Relaxed structures: FePtNi14

In FePtNi14, every Ni atom was replaced by Co or Pd. Each began in the structure of FePtNi14, and the atoms and the lattice relaxed within its symmetry.

FePtNi14 (Amm2), spin-polarized, relaxed in r2SCAN:
{"group": "Amm2", "cell": {"a": 8.152, "b": 5.003, "c": 8.652}, "sites": [["Fe", "2a", 0, 0, 0.9999], ["Ni", "2b", 0.5, 0, 0.3336], ["Ni", "2b", 0.5, 0, 0.8328], ["Ni", "4c", 0.2518, 0, 0.166], ["Ni", "4c", 0.2556, 0, 0.6691], ["Ni", "4d", 0, 0.2496, 0.7505], ["Ni", "4e", 0.5, 0.2494, 0.5843], ["Ni", "8f", 0.256, 0.2454, 0.9159], ["Pt", "2a", 0, 0, 0.5008]]}

FePtCo14 (Amm2), spin-polarized, relaxed in PBEsol:
{"group": "Amm2", "cell": {"a": 8.049, "b": 4.982, "c": 8.612}, "sites": [["Co", "2b", 0.5, 0, 0.3326], ["Co", "2b", 0.5, 0, 0.8341], ["Co", "4c", 0.2511, 0, 0.1679], ["Co", "4c", 0.2549, 0, 0.6701], ["Co", "4d", 0, 0.2476, 0.7502], ["Co", "4e", 0.5, 0.2485, 0.0843], ["Co", "8f", 0.2578, 0.2487, 0.9151], ["Fe", "2a", 0, 0, 0.9988], ["Pt", "2a", 0, 0, 0.4997]]}

FePtPd14 (Amm2), spin-polarized, relaxed in PBEsol:
{"group": "Amm2", "cell": {"a": 8.944, "b": 5.475, "c": 9.463}, "sites": [["Fe", "2a", 0, 0, 0.0003], ["Pd", "2b", 0.5, 0, 0.3344], ["Pd", "2b", 0.5, 0, 0.8346], ["Pd", "4c", 0.2463, 0, 0.1653], ["Pd", "4c", 0.2507, 0, 0.6668], ["Pd", "4d", 0, 0.2494, 0.7487], ["Pd", "4e", 0.5, 0.2494, 0.0841], ["Pd", "8f", 0.245, 0.2476, 0.9178], ["Pt", "2a", 0, 0, 0.5003]]}
